Relaxed structures: Ba5SSe4

In Ba5SSe4, every S atom was replaced by O or Te. Each began in the structure of Ba5SSe4, and the atoms and the lattice relaxed within its symmetry.

Ba5OSe4 (Immm), unstable to distortion according to a learned potential, relaxed in PBEsol:
{"group": "Immm", "cell": {"a": 4.41, "b": 6.436, "c": 22.588}, "sites": [["Ba", "2a", 0, 0, 0], ["Ba", "4i", 0, 0, 0.2033], ["Ba", "4i", 0, 0, 0.4176], ["O", "2d", 0, 0.5, 0], ["Se", "4j", 0, 0.5, 0.1916], ["Se", "4j", 0, 0.5, 0.4009]]}

Ba5TeSe4 (Immm), relaxed in r2SCAN:
{"group": "Immm", "cell": {"a": 4.751, "b": 6.749, "c": 23.809}, "sites": [["Ba", "2a", 0, 0, 0], ["Ba", "4i", 0, 0, 0.1988], ["Ba", "4i", 0, 0, 0.3934], ["Se", "4j", 0, 0.5, 0.2028], ["Se", "4j", 0, 0.5, 0.3989], ["Te", "2d", 0, 0.5, 0]]}
